Relaxed structures: PbHgSSe

In PbHgSSe, every Hg atom was replaced by Zn or Cd. Each began in the structure of PbHgSSe, and the atoms and the lattice relaxed within its symmetry.

PbHgSSe (P3m1), relaxed in LDA (GPAW):
{"group": "P3m1", "cell": {"a": 4.203, "c": 6.998}, "sites": [["Hg", "1a", 0, 0, 0.07], ["Pb", "1b", "1/3", "2/3", 0.5282], ["S", "1a", 0, 0, 0.7169], ["Se", "1c", "2/3", "1/3", 0.2292]]}

PbHgSSe (P3m1), relaxed in TM (VASP):
{"group": "P3m1", "cell": {"a": 4.271, "c": 7.106}, "sites": [["Hg", "1a", 0, 0, 0.0702], ["Pb", "1b", "1/3", "2/3", 0.5274], ["S", "1a", 0, 0, 0.7174], ["Se", "1c", "2/3", "1/3", 0.2295]]}

PbZnSSe (P3m1), relaxed in TM (VASP):
{"group": "P3m1", "cell": {"a": 4.058, "c": 7.001}, "sites": [["Pb", "1c", "2/3", "1/3", 0.4667], ["S", "1b", "1/3", "2/3", 0.2567], ["Se", "1a", 0, 0, 0.8051], ["Zn", "1b", "1/3", "2/3", 0.927]]}

PbCdSSe (P3m1), relaxed in LDA (GPAW):
{"group": "P3m1", "cell": {"a": 4.175, "c": 7.018}, "sites": [["Cd", "1a", 0, 0, 0.0714], ["Pb", "1b", "1/3", "2/3", 0.5306], ["S", "1a", 0, 0, 0.7212], ["Se", "1c", "2/3", "1/3", 0.2212]]}

PbCdSSe (P3m1), relaxed in TM (VASP):
{"group": "P3m1", "cell": {"a": 4.243, "c": 7.151}, "sites": [["Cd", "1a", 0, 0, 0.0712], ["Pb", "1b", "1/3", "2/3", 0.5302], ["S", "1a", 0, 0, 0.7209], ["Se", "1c", "2/3", "1/3", 0.2222]]}

PbCdSSe (P3m1), held on the lattice of PbHgSSe, relaxed in TM (VASP):
{"group": "P3m1", "cell": {"a": 4.27, "c": 7.107}, "sites": [["Cd", "1a", 0, 0, 0.0725], ["Pb", "1b", "1/3", "2/3", 0.5305], ["S", "1a", 0, 0, 0.7198], ["Se", "1c", "2/3", "1/3", 0.2216]]}
